Relaxed structures: Y4CoAg

Films of Y4CoAg with (100) faces were cut to different thicknesses. Each has the bulk's composition, and bare surfaces. Indices refer to the conventional cell of the ordered crystal (C2/c). The in-plane lattice was held at the bulk's, and all atoms relaxed.

The (100) surface of Y4CoAg (C2/c), 4.1 Å film, relaxed in PBEsol:
12
Lattice="12.0918 0 0 0 6.0086 0 0 0 16.3045" pbc="T T F"
Y 11.021 2.75 6.749
Y 1.07 5.755 6.749
Y 4.186 1.944 7.26
Y 7.905 4.948 7.26
Co 6.072 0.421 8.152
Ag 10.521 0.421 8.152
Ag 1.571 3.425 8.152
Co 6.02 3.425 8.152
Y 7.905 1.902 9.044
Y 4.186 4.906 9.044
Y 1.07 1.095 9.555
Y 11.021 4.1 9.555

The (100) surface of Y4CoAg (C2/c), 12.2 Å film, relaxed in PBEsol:
36
Lattice="12.0918 0 0 0 6.0086 0 0 0 24.4184" pbc="T T F"
Y 11.028 2.735 6.896
Y 1.063 5.739 6.896
Y 4.527 2.047 7.068
Y 7.565 5.052 7.068
Ag 10.384 0.052 7.991
Ag 1.707 3.056 7.991
Co 6.051 0.51 8.556
Co 6.041 3.515 8.556
Y 8.13 2.031 8.82
Y 3.961 5.036 8.82
Y 0.96 0.945 9.911
Y 11.131 3.95 9.911
Y 5.009 1.922 10.532
Y 7.083 4.927 10.532
Y 10.051 0.856 11.325
Y 2.041 3.86 11.325
Co 0.011 2.344 12.209
Ag 7.62 2.344 12.209
Ag 4.472 5.348 12.209
Co 12.08 5.348 12.209
Y 2.041 0.827 13.093
Y 10.051 3.831 13.093
Y 5.009 2.765 13.886
Y 7.083 5.769 13.886
Y 11.131 0.737 14.507
Y 0.96 3.742 14.507
Y 8.13 2.656 15.599
Y 3.961 5.66 15.599
Co 6.041 1.173 15.863
Co 6.051 4.177 15.863
Ag 1.707 1.631 16.428
Ag 10.384 4.635 16.428
Y 4.527 2.64 17.35
Y 7.565 5.644 17.35
Y 11.028 1.952 17.522
Y 1.063 4.956 17.522
